MoPt4S6Se4 (P3m1)

This crystal was built from TaSn4S6Se4 (P3m1; itself made from SnS2 by substitution) by replacing Sn by Pt, then replacing Ta by Mo.

How was it computed?
We optimised the atoms and lattice with plane-wave r2SCAN+rVV10 in VASP, keeping the symmetry. We then ran the hybrid HSE06 (VASP) on the result. For comparison we relaxed it with rev-vdW-DF2 (VASP).

Computing times, on virtual CPUs of a shared Intel Xeon server
Method | k-points | One run
r2SCAN+rVV10 (VASP) | 11×11×1 | 4.8 min on 16 CPUs
rev-vdW-DF2 (VASP) | 11×11×1 | 5.6 min on 16 CPUs
OFR2 (VASP) | 11×11×1 | 7.5 min on 2 CPUs
rSCAN (VASP) | 11×11×1 | 23 min on 2 CPUs
HSE06 (VASP) | 10×10×1 | 58 min on 16 CPUs
One run is the wall time to compute the 15-atom cell from scratch, at fixed geometry with those k-points, plus any analysis of its bands, orbitals and charges, which differs between methods. HSE06 (VASP) takes its exact exchange from every second k-point along each axis.

A machine-learned potential finds that this structure, once disturbed, distorts and gains at least 26 meV per atom. The formation energy's elemental references include the S8 molecule. HSE06 tends to make a metal's bands too wide and its moments too large, so a GGA is often nearer to measurement. The density of states is a broadened average over interpolated bands, and can be 20% or more from the value at the Fermi level itself.

What does the calculation predict?
Property | Method and value
Formation energy (eV/atom) | r2SCAN+rVV10 gives −0.478, rev-vdW-DF2 gives −0.430
Volume per atom (Å³) | r2SCAN+rVV10 gives 19.94, rev-vdW-DF2 gives 19.37
Density of states within 0.4 eV of E_F (states/eV per atom) | r2SCAN+rVV10 gives 0.22, HSE06 gives 0.11, rev-vdW-DF2 gives 0.29

It has no band gap in r2SCAN+rVV10, and the states at the Fermi level are mainly Mo d and Se p. It has none in HSE06 either. The tight-binding model GFN1-xTB has no result, as its cell changes shape by over a third as it relaxes.

Where are the atoms?
The crystal is trigonal (P3m1). Its primitive cell in POSCAR format:
MoPt4S6Se4
1.0
3.561 0 0
-1.7805 3.0839 0
0 0 27.2354
S Se Pt Mo
6 4 4 1
Direct
0.3333 0.6667 0.0519
0.6667 0.3333 0.1489
0.3333 0.6667 0.2387
0.6667 0.3333 0.5491
0.6667 0.3333 0.7595
0.3333 0.6667 0.8494
0.6667 0.3333 0.3443
0.3333 0.6667 0.4468
0.3333 0.6667 0.657
0.6667 0.3333 0.9557
0 0 0.0064
0 0 0.1937
0 0 0.3955
0 0 0.8044
0 0 0.5988